La2LuAlO6 (P-6m2)

This crystal was built from La2ScAlO6 (P-6m2; itself made from YScO3 by substitution) by replacing Sc by Lu.

r2SCAN: meta-GGA DFT (VASP), gave the structure
PBEsol0: hybrid DFT (VASP), at the r2SCAN geometry
PBE: plane-wave DFT (VASP), relaxed for itself
MACE-MPA-0: machine-learned potential, relaxed for itself

Computing times, on virtual CPUs of a shared server
Method | k-points | One run
r2SCAN (VASP) | 8×8×2 | not given
r2SCAN (GPAW) | 8×8×2 | 57 min on 8 CPUs
PBE (VASP) | 8×8×2 | not given
mBJ (VASP) | 8×8×2 | not given
PBEsol0 (VASP) | 4×4×1 | not given
MACE-MPA-0 | n/a | under 1 s on 1 CPU
One run is the wall time to compute the 10-atom cell from scratch, at fixed geometry with those k-points, plus any analysis of its bands, orbitals and charges, which differs between methods.

A machine-learned potential finds that this structure, once disturbed, distorts and gains at least 81 meV per atom. The PBEsol0 k-mesh misses a band edge, which was reached by a step of 0.15 eV along the r2SCAN bands.

The crystal is hexagonal (P-6m2). Its primitive cell in extended XYZ format, in Å:
10
Lattice="3.7815 0 0 -1.8908 3.2749 0 0 0 12.0243" pbc="T T T"
O 1.891 1.092 4.265
O 1.891 1.092 7.76
O 0 0 6.012
O 0 0 0
O 0 2.183 2.173
O 0 2.183 9.852
Al 1.891 1.092 6.012
Lu 0 2.183 0
La 0 0 3.238
La 0 0 8.787

La has 7 O at 2.41 to 2.77 Å; Lu has 5 O at 2.17 to 2.18 Å; Al has 5 O at 1.75 to 2.18 Å.

Property | r2SCAN | PBEsol0 | PBE | MACE-MPA-0
Band gap (eV) | 3.84 | 5.50 | 3.29 | n/a
Formation energy (eV/atom) | −3.593 | n/a | −3.290 | −3.470
Volume per atom (Å³) | 14.89 | n/a | 15.14 | 15.04
Harmonic-mean electron mass (m_e) | 0.445 | n/a | 0.429 | n/a
Harmonic-mean hole mass (m_e) | 2.17 | n/a | 2.24 | n/a

In r2SCAN the gap is indirect; the valence edge is mainly O p.

At 0 K, MACE-MPA-0 finds it unstable, with imaginary vibration at the zone centre (down to 173i cm⁻¹).